Tetragonal Zn2VS4 from first principles

This crystal was derived from Zn2SnSe4 (I-4) by replacing Sn by V, then replacing Se by S.

The geometry is from r2SCAN (VASP, 500 eV cutoff) under symmetry constraints. Values from PBEsol (VASP) and the machine-learned potential SevenNet-l3i5 follow a separate relaxation.

Computing times, on virtual CPUs of a shared Intel Xeon server
Method | k-points | One run
r2SCAN (VASP) | 9×9×9 | not given
PBEsol (VASP) | 9×9×9 | not given
SCAN (GPAW) | 9×9×9 | 14 min on 8 CPUs
HSE06 (VASP) | 5×5×5 | not given
SevenNet-l3i5 | n/a | under 1 s on 1 CPU
One run is the wall time to compute the 7-atom cell from scratch, at fixed geometry with those k-points, plus any analysis of its bands, orbitals and charges, which differs between methods.

r2SCAN tends to overstate a metal's moments. The formation energy's elemental references include the S8 molecule. Optical values are for the mean permittivity over polarisations, from direct transitions, broadened by 0.1 eV or more, and lack excitons, local fields and phonons. They have a k-mesh of their own (14×14×14), which can leave them a few per cent off. In tests on transparent crystals, the index at 589 nm was typically 11% too high in PBEsol and 6% too high in r2SCAN. Where d or f shells are partly filled, semilocal DFT can put their empty levels several eV too low, or make an insulator a metal, and the spectrum is then far off. Bulk Zn2VS4 (Zn2VS4) was computed with parallel spins. At its relaxed geometry under PBEsol, one antiparallel start ends about 25 meV per magnetic atom higher, and no other order was tried.

Property | r2SCAN | PBEsol | SevenNet-l3i5
Formation energy (eV/atom) | −0.857 | −0.660 | −0.704
Spin moment per atom (μB) | 0.14 | 0.14 | n/a
Volume per atom (Å³) | 21.05 | 20.21 | 21.50
Reflectance at 589 nm (%) | 21.6 | 28.4 | n/a
Refractive index at 589 nm | 2.60 | 3.24 | n/a

It has no band gap in r2SCAN, and the states at the Fermi level are mainly V d. PBEsol+DMFT in the program w2dynamics has no result, as its self-consistent loop didn't settle.

At 0 K, SevenNet-l3i5 finds no imaginary vibration in a supercell of 56 atoms.

data_Zn2VS4
_symmetry_space_group_name_H-M 'I-4'
_symmetry_Int_Tables_number 82
_cell_length_a 5.306
_cell_length_b 5.306
_cell_length_c 10.468
_cell_angle_alpha 90
_cell_angle_beta 90
_cell_angle_gamma 90
loop_
_atom_site_label
_atom_site_fract_x
_atom_site_fract_y
_atom_site_fract_z
Zn1 0 0 0
Zn2 0.5 0 0.25
S1 0.2541 0.2645 0.1236
V1 0 0 0.5